Relaxed structures: Cd3Se2Te

Films of Cd3Se2Te were cut with (010) or (100) faces. Each has the bulk's composition, and bare surfaces. Indices refer to the conventional cell of the ordered crystal (Imm2). On the cubic axes of the simpler crystal in which Se and Te aren't told apart, (010) is of the type {110} and (100) is of the type {110}. The in-plane lattice was held at the bulk's, and all atoms relaxed.

Cd3Se2Te (Imm2), relaxed in HSE06:
{"group": "Imm2", "cell": {"a": 4.446, "b": 13.335, "c": 6.272}, "sites": [["Cd", "2a", 0, 0, 0.0219], ["Cd", "4d", 0, 0.3257, 0.9892], ["Se", "4d", 0, 0.1685, 0.2511], ["Te", "2b", 0, 0.5, 0.2474]]}

The (010) surface of Cd3Se2Te (Imm2), 13.2 Å film, relaxed in HSE06:
12
Lattice="6.2713 0 0 0 4.4465 0 0 0 24.1972" pbc="T T F"
Se 1.588 2.223 6.356
Cd 0.389 0 6.97
Cd 2.896 2.223 8.639
Te 4.611 0 8.838
Se 1.492 2.223 10.956
Cd -0.001 0 11.161
Cd 3.135 2.223 13.036
Se 4.627 0 13.242
Te 1.476 2.223 15.359
Cd 6.032 0 15.559
Cd 3.524 2.223 17.227
Se 4.723 0 17.841

The (010) surface of Cd3Se2Te (Imm2), 13.2 Å film, relaxed in PBEsol:
12
Lattice="6.199 0 0 0 4.4045 0 0 0 24.1972" pbc="T T F"
Se 1.575 2.202 6.385
Cd 0.403 0 7.067
Cd 2.851 2.202 8.659
Te 4.547 0 8.893
Se 1.471 2.202 10.956
Cd 0.001 0 11.183
Cd 3.101 2.202 13.014
Se 4.571 0 13.242
Te 1.448 2.202 15.304
Cd 5.95 0 15.538
Cd 3.503 2.202 17.13
Se 4.674 0 17.812

The (010) surface of Cd3Se2Te (Imm2), 13.2 Å film, relaxed in r2SCAN:
12
Lattice="6.257 0 0 0 4.443 0 0 0 24.1972" pbc="T T F"
Se 1.587 2.222 6.348
Cd 0.404 0 7.001
Cd 2.879 2.222 8.635
Te 4.596 0 8.851
Se 1.485 2.222 10.951
Cd 0 0 11.17
Cd 3.128 2.222 13.027
Se 4.613 0 13.246
Te 1.467 2.222 15.346
Cd 6.008 0 15.563
Cd 3.532 2.222 17.197
Se 4.715 0 17.85

The (100) surface of Cd3Se2Te (Imm2), 13.2 Å film, relaxed in HSE06:
36
Lattice="13.3356 0 0 0 6.2713 0 0 0 23.9979" pbc="T T F"
Te 0 1.576 6.09
Se 4.414 1.534 6.343
Se 8.921 1.534 6.343
Cd 6.668 2.66 6.931
Cd 2.285 2.854 7.011
Cd 11.051 2.854 7.011
Cd 0 0.009 8.425
Cd 4.349 0.147 8.58
Cd 8.987 0.147 8.58
Se 2.221 4.806 8.741
Te 6.668 4.798 8.7
Se 11.114 4.806 8.741
Te 0 1.64 10.785
Se 4.417 1.65 10.841
Se 8.918 1.65 10.841
Cd 6.668 3.09 10.966
Cd 2.304 3.287 10.97
Cd 11.031 3.287 10.97
Cd 4.364 0.152 13.028
Cd 8.972 0.152 13.028
Cd 0 6.226 13.031
Se 2.25 4.785 13.156
Te 6.668 4.775 13.213
Se 11.085 4.785 13.156
Te 0 1.662 15.298
Se 4.447 1.671 15.257
Se 8.889 1.671 15.257
Cd 2.319 3.283 15.418
Cd 11.017 3.283 15.418
Cd 6.668 3.145 15.573
Cd 4.383 5.99 16.987
Cd 8.953 5.99 16.987
Cd 0 5.796 17.066
Se 2.254 4.67 17.655
Se 11.082 4.67 17.655
Te 6.668 4.712 17.908

The (100) surface of Cd3Se2Te (Imm2), 13.2 Å film, relaxed in PBEsol:
36
Lattice="13.1949 0 0 0 6.199 0 0 0 23.9979" pbc="T T F"
Te 0 1.555 6.133
Se 4.366 1.508 6.369
Se 8.829 1.508 6.369
Cd 6.597 2.61 7.021
Cd 2.26 2.801 7.104
Cd 10.935 2.801 7.104
Cd 0 0.019 8.452
Cd 4.3 0.157 8.602
Cd 8.895 0.157 8.602
Te 6.597 4.755 8.742
Se 2.196 4.761 8.791
Se 10.999 4.761 8.791
Te 0 1.621 10.792
Se 4.37 1.634 10.841
Se 8.825 1.634 10.841
Cd 6.597 3.056 10.979
Cd 2.278 3.252 10.991
Cd 10.916 3.252 10.991
Cd 4.319 0.152 13.007
Cd 8.876 0.152 13.007
Cd 0 6.156 13.019
Se 2.228 4.733 13.157
Te 6.597 4.721 13.206
Se 10.967 4.733 13.157
Se 4.401 1.662 15.207
Se 8.793 1.662 15.207
Te 0 1.655 15.255
Cd 2.297 3.256 15.396
Cd 10.898 3.256 15.396
Cd 6.597 3.118 15.546
Cd 4.337 5.901 16.894
Cd 8.858 5.901 16.894
Cd 0 5.71 16.977
Se 2.232 4.608 17.628
Se 10.963 4.608 17.628
Te 6.597 4.655 17.864

The (100) surface of Cd3Se2Te (Imm2), 13.2 Å film, relaxed in r2SCAN:
36
Lattice="13.3182 0 0 0 6.257 0 0 0 23.9979" pbc="T T F"
Te 0 1.571 6.082
Se 4.406 1.527 6.337
Se 8.913 1.527 6.337
Cd 6.659 2.632 6.962
Cd 2.279 2.833 7.044
Cd 11.039 2.833 7.044
Cd 0 0.016 8.418
Cd 4.34 0.153 8.578
Cd 8.978 0.153 8.578
Te 6.659 4.792 8.705
Se 2.216 4.801 8.753
Se 11.102 4.801 8.753
Te 0 1.639 10.782
Se 4.41 1.65 10.835
Se 8.908 1.65 10.835
Cd 6.659 3.085 10.971
Cd 2.301 3.286 10.979
Cd 11.017 3.286 10.979
Cd 4.358 0.158 13.019
Cd 8.961 0.158 13.019
Cd 0 6.213 13.027
Se 2.249 4.779 13.163
Te 6.659 4.768 13.216
Se 11.069 4.779 13.163
Se 4.443 1.672 15.245
Se 8.875 1.672 15.245
Te 0 1.663 15.293
Cd 2.319 3.281 15.42
Cd 10.999 3.281 15.42
Cd 6.659 3.144 15.58
Cd 0 5.761 17.035
Cd 4.38 5.961 16.954
Cd 8.938 5.961 16.954
Se 2.254 4.655 17.661
Se 11.065 4.655 17.661
Te 6.659 4.7 17.916
